Relaxed structures: Zn2Mn3O8

In Zn2Mn3O8, every Zn atom was replaced by Mg, Ca, Cd or Hg. Each began in the structure of Zn2Mn3O8, and the atoms and the lattice relaxed within its symmetry.

Zn2Mn3O8 (C2/m), spin-polarized, relaxed in PBEsol (Quantum ESPRESSO):
{"group": "C2/m", "cell": {"a": 9.692, "b": 5.659, "c": 4.893, "beta": 101.78}, "sites": [["Mn", "2a", 0, 0, 0], ["Mn", "4h", 0, 0.2549, 0.5], ["O", "4i", 0.101, 0, 0.3699], ["O", "4i", 0.1061, 0.5, 0.402], ["O", "8j", 0.1147, 0.2271, 0.8657], ["Zn", "4i", 0.2079, 0.5, 0.0995]]}

Mg2Mn3O8 (C2/m), spin-polarized, relaxed in PBEsol (Quantum ESPRESSO):
{"group": "C2/m", "cell": {"a": 10.123, "b": 5.673, "c": 4.799, "beta": 109.16}, "sites": [["Mg", "4i", 0.2227, 0.5, 0.1495], ["Mn", "2a", 0, 0, 0], ["Mn", "4h", 0, 0.2602, 0.5], ["O", "4i", 0.1048, 0, 0.4076], ["O", "4i", 0.1071, 0.5, 0.4296], ["O", "8j", 0.1128, 0.2266, 0.8976]]}

Cd2Mn3O8 (C2/m), spin-polarized, relaxed in PBEsol (Quantum ESPRESSO):
{"group": "C2/m", "cell": {"a": 10.775, "b": 5.787, "c": 4.917, "beta": 109.04}, "sites": [["Cd", "4i", 0.2213, 0.5, 0.1616], ["Mn", "2a", 0, 0, 0], ["Mn", "4h", 0, 0.2585, 0.5], ["O", "4i", 0.0971, 0, 0.4015], ["O", "4i", 0.103, 0.5, 0.4519], ["O", "8j", 0.1024, 0.2223, 0.8892]]}

Cd2Mn3O8 (C2/m), held on the lattice of Zn2Mn3O8, spin-polarized, relaxed in PBEsol (Quantum ESPRESSO):
{"group": "C2/m", "cell": {"a": 9.692, "b": 5.659, "c": 4.893, "beta": 101.78}, "sites": [["Cd", "4i", 0.2138, 0.5, 0.126], ["Mn", "2a", 0, 0, 0], ["Mn", "4h", 0, 0.2538, 0.5], ["O", "4i", 0.1052, 0, 0.3743], ["O", "4i", 0.1139, 0.5, 0.4551], ["O", "8j", 0.1017, 0.2307, 0.8632]]}
